Relaxed structures: Cu2ZnSiTe4

In Cu2ZnSiTe4, one Te atom in 16 was replaced by Se, Br or I. All runs used one cell of 32 atoms, in which the atoms and the lattice relaxed.

Cu2ZnSiTe4 (I-42m), relaxed in r2SCAN+D4:
{"group": "I-42m", "cell": {"a": 5.956, "c": 11.834}, "sites": [["Cu", "4d", 0, 0.5, 0.25], ["Si", "2b", 0, 0, 0.5], ["Te", "8i", 0.242, 0.242, 0.3704], ["Zn", "2a", 0, 0, 0]]}

Se substituting for Te in Cu2ZnSiTe4 (I-42m), 1 in 16, relaxed in r2SCAN:
32
Lattice="5.9522 -5.9522 0.0096 5.9607 5.9607 0 5.9659 -0.0053 11.8341" pbc="T T T"
Si 3.001 2.96 0.025
Zn 5.944 0.017 0.056
Te 7.487 -4.436 1.558
Te 4.371 -1.522 1.569
Te 10.397 -1.527 1.558
Te 7.483 1.59 1.569
Cu 5.947 -2.967 2.949
Cu 8.928 0.014 2.949
Cu 2.883 -0.058 3.068
Cu 6.019 3.077 3.068
Te 7.402 -1.442 4.382
Te 4.525 1.436 4.364
Te 10.491 1.43 4.373
Se 7.37 4.551 4.451
Zn 8.882 3.039 5.844
Zn 8.945 -2.984 5.916
Si 11.975 -0.053 5.856
Si 5.958 0.003 5.912
Te 10.514 -1.451 7.423
Te 13.372 1.407 7.423
Te 7.416 1.458 7.421
Te 10.463 4.505 7.421
Cu 8.96 0.002 8.838
Cu 11.919 2.961 8.838
Cu 11.936 -2.974 8.895
Cu 14.895 -0.015 8.895
Te 10.385 -4.425 10.303
Te 7.509 -1.548 10.261
Te 10.396 1.525 10.299
Te 13.459 -1.538 10.356
Si 8.94 -2.979 11.834
Zn 5.975 -0.015 11.818

Se substituting for Te in Cu2ZnSiTe4 (I-42m), 1 in 16, relaxed in PBEsol:
32
Lattice="5.9178 -5.9178 0.01 5.925 5.925 0 5.9313 -0.0063 11.7016" pbc="T T T"
Si 2.985 2.94 0.026
Zn 5.908 0.017 0.058
Te 7.436 -4.417 1.556
Te 4.348 -1.503 1.568
Te 10.342 -1.511 1.556
Te 7.428 1.577 1.568
Cu 5.91 -2.947 2.915
Cu 8.872 0.015 2.915
Cu 2.862 -0.059 3.038
Cu 5.984 3.063 3.038
Te 7.366 -1.441 4.32
Te 4.493 1.432 4.298
Te 10.422 1.428 4.31
Se 7.338 4.513 4.381
Si 11.905 -0.055 5.789
Si 5.923 0.002 5.847
Zn 8.828 3.022 5.774
Zn 8.895 -2.969 5.85
Te 10.447 -1.451 7.355
Te 13.301 1.403 7.355
Te 7.381 1.456 7.352
Te 10.394 4.469 7.352
Cu 8.908 0 8.736
Cu 11.85 2.942 8.736
Cu 11.868 -2.958 8.797
Cu 14.808 -0.018 8.797
Te 7.46 -1.535 10.129
Te 10.334 -4.409 10.174
Te 13.373 -1.523 10.231
Te 10.343 1.507 10.167
Si 8.889 -2.964 11.701
Zn 5.943 -0.018 11.685

Se substituting for Te in Cu2ZnSiTe4 (I-42m), 1 in 16, relaxed in r2SCAN+D4:
32
Lattice="5.9254 -5.9254 0.0095 5.9342 5.9342 0 5.9392 -0.005 11.7817" pbc="T T T"
Si 2.988 2.946 0.026
Zn 5.917 0.017 0.057
Te 7.452 -4.418 1.552
Te 4.351 -1.513 1.563
Te 10.353 -1.518 1.552
Te 7.447 1.583 1.563
Cu 5.92 -2.953 2.935
Cu 8.887 0.014 2.935
Cu 2.869 -0.059 3.056
Cu 5.993 3.066 3.056
Te 4.503 1.431 4.343
Te 7.371 -1.437 4.362
Te 10.442 1.426 4.353
Se 7.339 4.529 4.431
Si 11.921 -0.053 5.83
Zn 8.842 3.026 5.815
Zn 8.905 -2.971 5.89
Si 5.931 0.003 5.886
Te 10.466 -1.446 7.391
Te 13.314 1.403 7.391
Te 7.385 1.455 7.388
Te 10.414 4.483 7.388
Cu 8.92 0.003 8.797
Cu 11.865 2.948 8.797
Cu 11.884 -2.96 8.856
Cu 14.828 -0.015 8.856
Te 7.473 -1.539 10.213
Te 10.341 -4.407 10.256
Te 13.397 -1.528 10.312
Te 10.352 1.516 10.252
Si 8.9 -2.965 11.781
Zn 5.949 -0.015 11.765

Se substituting for Te in Cu2ZnSiTe4 (I-42m), 1 in 16, relaxed in HSE06:
32
Lattice="5.9654 -5.9654 0.011 5.9775 5.9775 0 5.9822 -0.0047 11.9274" pbc="T T T"
Si 3.008 2.969 0.024
Zn 5.959 0.018 0.053
Te 7.52 -4.43 1.55
Te 10.408 -1.542 1.55
Te 4.369 -1.537 1.56
Te 7.515 1.608 1.56
Cu 5.961 -2.973 2.972
Cu 8.95 0.016 2.972
Cu 2.888 -0.059 3.092
Cu 6.037 3.09 3.092
Te 7.409 -1.431 4.434
Te 4.552 1.426 4.413
Te 10.534 1.421 4.424
Se 7.377 4.578 4.515
Si 12.003 -0.048 5.907
Zn 8.91 3.045 5.9
Zn 8.968 -2.99 5.961
Si 5.974 0.004 5.956
Te 10.554 -1.44 7.462
Te 7.421 1.447 7.462
Te 13.395 1.401 7.462
Te 10.508 4.534 7.462
Cu 8.984 0.003 8.91
Cu 11.952 2.971 8.91
Cu 11.965 -2.979 8.967
Cu 14.934 -0.01 8.967
Te 10.396 -4.418 10.405
Te 7.541 -1.563 10.365
Te 10.41 1.545 10.399
Te 13.507 -1.552 10.456
Si 8.961 -2.983 11.929
Zn 5.99 -0.012 11.911

Br substituting for Te in Cu2ZnSiTe4 (I-42m), 1 in 16, spin-polarized, relaxed in r2SCAN:
32
Lattice="6.0186 -6.0186 -0.0803 5.9469 5.9469 0 5.9034 0.0435 11.9089" pbc="T T T"
Zn 11.953 -0.059 -0.042
Si 2.994 2.953 0.04
Te 7.547 -4.493 1.517
Te 4.502 -1.589 1.454
Te 10.44 -1.6 1.517
Te 7.535 1.445 1.454
Cu 6.002 -3.027 2.943
Cu 8.974 -0.055 2.943
Cu 3.111 -0.008 2.867
Cu 5.955 2.836 2.867
Br 7.649 4.245 4.185
Te 7.382 -1.435 4.391
Te 10.493 1.401 4.383
Te 4.458 1.489 4.435
Si 5.923 0.024 5.924
Zn 8.97 2.924 5.878
Zn 8.919 -2.972 5.958
Si 11.896 -0.002 5.998
Te 10.388 -1.396 7.53
Te 7.324 1.53 7.451
Te 13.29 1.506 7.53
Te 10.364 4.57 7.451
Cu 11.886 -2.977 8.861
Cu 14.871 0.008 8.861
Cu 8.826 0.08 8.928
Cu 11.814 3.068 8.928
Te 10.372 -4.425 10.319
Te 13.483 -1.589 10.296
Te 7.424 -1.477 10.379
Te 10.324 1.569 10.366
Si 8.913 -2.966 11.848
Zn 11.922 -0.028 11.797

Br substituting for Te in Cu2ZnSiTe4 (I-42m), 1 in 16, spin-polarized, relaxed in PBEsol:
32
Lattice="5.9791 -5.9791 -0.0696 5.9107 5.9107 0 5.8756 0.0351 11.7649" pbc="T T T"
Zn 11.88 -0.058 -0.04
Si 2.979 2.932 0.043
Te 7.489 -4.472 1.522
Te 4.473 -1.567 1.463
Te 10.383 -1.578 1.522
Te 7.477 1.437 1.463
Cu 5.96 -3.008 2.912
Cu 3.064 -0.023 2.857
Cu 8.918 -0.049 2.912
Cu 5.934 2.847 2.857
Br 7.582 4.24 4.148
Te 7.353 -1.442 4.325
Te 10.424 1.398 4.322
Te 4.428 1.483 4.365
Si 5.894 0.017 5.85
Zn 8.925 2.897 5.827
Zn 8.872 -2.962 5.897
Si 11.868 -0.046 5.881
Te 10.329 -1.392 7.445
Te 7.286 1.523 7.383
Te 13.213 1.493 7.445
Te 10.298 4.536 7.383
Cu 11.81 -2.954 8.762
Cu 14.775 0.012 8.762
Cu 8.782 0.077 8.815
Cu 11.745 3.039 8.815
Te 10.323 -4.412 10.187
Te 13.399 -1.578 10.168
Te 7.384 -1.473 10.232
Te 10.28 1.541 10.226
Si 8.865 -2.955 11.711
Zn 11.854 -0.033 11.665

Br substituting for Te in Cu2ZnSiTe4 (I-42m), 1 in 16, spin-polarized, relaxed in r2SCAN+D4:
32
Lattice="5.9896 -5.9896 -0.0797 5.9193 5.9193 0 5.8757 0.0436 11.856" pbc="T T T"
Zn 11.896 -0.057 -0.041
Si 2.982 2.938 0.041
Te 4.481 -1.578 1.449
Te 7.497 1.438 1.449
Te 7.509 -4.474 1.512
Te 10.393 -1.59 1.512
Cu 5.974 -3.012 2.929
Cu 8.931 -0.054 2.929
Cu 3.09 -0.013 2.861
Cu 5.932 2.829 2.861
Br 7.61 4.228 4.165
Te 7.349 -1.43 4.371
Te 10.444 1.394 4.361
Te 4.434 1.485 4.415
Zn 8.878 -2.959 5.931
Si 5.895 0.024 5.897
Zn 8.929 2.91 5.851
Si 11.845 -0.007 5.968
Te 7.291 1.527 7.418
Te 10.312 4.548 7.418
Te 10.337 -1.39 7.496
Te 13.229 1.501 7.496
Cu 11.829 -2.962 8.822
Cu 14.8 0.009 8.822
Cu 8.784 0.082 8.887
Cu 11.757 3.055 8.887
Te 10.325 -4.405 10.273
Te 13.418 -1.579 10.251
Te 7.386 -1.467 10.332
Te 10.278 1.56 10.319
Zn 11.866 -0.028 11.744
Si 8.87 -2.951 11.795

Br substituting for Te in Cu2ZnSiTe4 (I-42m), 1 in 16, spin-polarized, relaxed in HSE06:
32
Lattice="6.0393 -6.0393 -0.0829 5.9609 5.9609 0 5.9185 0.0424 12.0005" pbc="T T T"
Zn 11.987 -0.066 -0.042
Si 2.998 2.963 0.035
Te 4.504 -1.613 1.443
Te 7.574 1.457 1.443
Te 7.59 -4.495 1.503
Te 10.456 -1.63 1.503
Cu 3.119 -0.023 2.892
Cu 5.983 2.842 2.892
Cu 6.025 -3.039 2.963
Cu 9 -0.064 2.963
Br 7.661 4.261 4.242
Te 7.383 -1.422 4.445
Te 10.528 1.394 4.431
Te 4.479 1.482 4.487
Zn 8.991 2.931 5.917
Zn 8.941 -2.98 6.002
Si 5.935 0.026 5.969
Si 11.91 0.012 6.057
Te 7.335 1.513 7.487
Te 10.409 4.587 7.487
Te 10.428 -1.396 7.573
Te 13.318 1.494 7.573
Cu 11.926 -2.996 8.923
Cu 14.918 -0.004 8.923
Cu 8.851 0.073 8.997
Cu 11.849 3.071 8.997
Te 10.388 -4.427 10.415
Te 13.531 -1.609 10.393
Te 7.459 -1.498 10.482
Te 10.334 1.588 10.464
Si 8.94 -2.979 11.936
Zn 11.951 -0.029 11.888

I substituting for Te in Cu2ZnSiTe4 (I-42m), 1 in 16, relaxed in r2SCAN:
32
Lattice="6.0409 -6.0409 -0.0469 5.9773 5.9773 0 5.9625 0.0148 11.9216" pbc="T T T"
Zn 12.008 -0.054 -0.022
Si 2.995 2.982 0.013
Te 7.573 -4.496 1.526
Te 4.521 -1.582 1.466
Te 10.473 -1.596 1.526
Te 7.559 1.457 1.466
Cu 3.132 0.029 2.848
Cu 5.948 2.845 2.848
Cu 6.028 -3.025 2.952
Cu 9.002 -0.05 2.952
I 7.595 4.36 4.323
Te 7.439 -1.462 4.402
Te 10.505 1.449 4.371
Te 4.504 1.474 4.447
Si 5.981 -0.004 5.936
Zn 8.973 -2.996 5.981
Si 11.935 0.019 5.976
Zn 9.098 2.857 6.04
Te 10.476 -1.446 7.535
Te 7.384 1.469 7.51
Te 13.401 1.478 7.535
Te 10.486 4.571 7.51
Cu 11.967 -3.013 8.901
Cu 14.967 -0.012 8.901
Cu 8.926 0.018 8.953
Cu 11.937 3.029 8.953
Te 13.556 -1.602 10.321
Te 10.447 -4.469 10.355
Te 7.498 -1.521 10.403
Te 10.402 1.553 10.37
Zn 11.991 -0.037 11.816
Si 8.983 -3.006 11.881

I substituting for Te in Cu2ZnSiTe4 (I-42m), 1 in 16, relaxed in PBEsol:
32
Lattice="6.0041 -6.0041 -0.0349 5.947 5.947 0 5.9404 0.0066 11.7698" pbc="T T T"
Zn 11.943 -0.049 -0.027
Si 2.985 2.962 0.017
Te 7.516 -4.482 1.528
Te 4.489 -1.559 1.476
Te 10.429 -1.569 1.528
Te 7.506 1.458 1.476
Cu 3.08 0.014 2.843
Cu 5.933 2.867 2.843
Cu 5.994 -3.001 2.912
Cu 8.948 -0.047 2.912
Te 7.417 -1.47 4.332
Te 10.434 1.46 4.291
I 7.531 4.363 4.307
Te 4.482 1.465 4.371
Zn 8.938 -2.99 5.899
Si 5.959 -0.012 5.86
Si 11.865 0.029 5.883
Zn 9.055 2.839 5.985
Te 10.437 -1.45 7.443
Te 7.359 1.457 7.438
Te 13.344 1.457 7.443
Te 10.437 4.535 7.438
Cu 11.915 -2.996 8.8
Cu 8.899 0.008 8.834
Cu 14.89 -0.021 8.8
Cu 11.886 2.995 8.834
Te 10.403 -4.456 10.208
Te 13.481 -1.587 10.195
Te 7.465 -1.518 10.244
Te 10.369 1.525 10.223
Si 8.942 -2.995 11.734
Zn 11.931 -0.037 11.685

I substituting for Te in Cu2ZnSiTe4 (I-42m), 1 in 16, relaxed in r2SCAN+D4:
32
Lattice="6.0096 -6.0096 -0.0614 5.9462 5.9462 0 5.9171 0.0291 11.8877" pbc="T T T"
Zn 11.943 -0.051 -0.019
Si 2.979 2.967 0.014
Te 4.511 -1.575 1.444
Te 7.521 1.436 1.444
Te 7.538 -4.466 1.513
Te 10.412 -1.591 1.513
Cu 3.129 0.027 2.827
Cu 5.919 2.817 2.827
Cu 5.995 -3.012 2.942
Cu 8.958 -0.049 2.942
I 7.591 4.302 4.247
Te 7.391 -1.445 4.385
Te 10.46 1.433 4.36
Te 4.466 1.48 4.435
Si 5.938 0.008 5.915
Zn 8.915 -2.969 5.962
Si 11.887 0.005 5.969
Zn 9.045 2.847 6.004
Te 10.386 -1.424 7.522
Te 7.329 1.485 7.48
Te 13.316 1.506 7.522
Te 10.408 4.564 7.48
Cu 11.882 -2.986 8.862
Cu 8.849 0.041 8.931
Cu 14.878 0.011 8.862
Cu 11.851 3.043 8.931
Te 10.379 -4.433 10.323
Te 13.479 -1.586 10.266
Te 10.33 1.563 10.338
Te 7.436 -1.49 10.383
Si 8.921 -2.975 11.841
Zn 11.923 -0.03 11.755

I substituting for Te in Cu2ZnSiTe4 (I-42m), 1 in 16, relaxed in HSE06:
32
Lattice="6.0591 -6.0591 -0.0539 5.9851 5.9851 0 5.9688 0.0163 12.0162" pbc="T T T"
Zn 12.032 -0.062 -0.019
Si 2.998 2.987 0.012
Te 4.523 -1.605 1.448
Te 7.59 1.462 1.448
Te 7.612 -4.49 1.516
Te 10.475 -1.627 1.516
Cu 3.149 0.023 2.865
Cu 5.962 2.837 2.865
Cu 6.039 -3.033 2.977
Cu 9.018 -0.054 2.977
Te 10.533 1.437 4.426
I 7.625 4.345 4.357
Te 7.433 -1.448 4.462
Te 4.519 1.467 4.506
Zn 8.986 -3.001 6.042
Si 5.986 -0.001 5.982
Si 11.97 0 6.005
Zn 9.116 2.855 6.085
Te 7.378 1.456 7.548
Te 10.514 4.592 7.548
Te 10.503 -1.432 7.576
Te 13.402 1.467 7.576
Cu 11.983 -3.024 8.959
Cu 8.933 0.016 9.024
Cu 14.994 -0.013 8.959
Cu 11.954 3.037 9.024
Te 13.6 -1.63 10.411
Te 10.45 -4.465 10.455
Te 7.522 -1.537 10.513
Te 10.396 1.574 10.471
Zn 12.014 -0.043 11.896
Si 8.999 -3.014 11.972
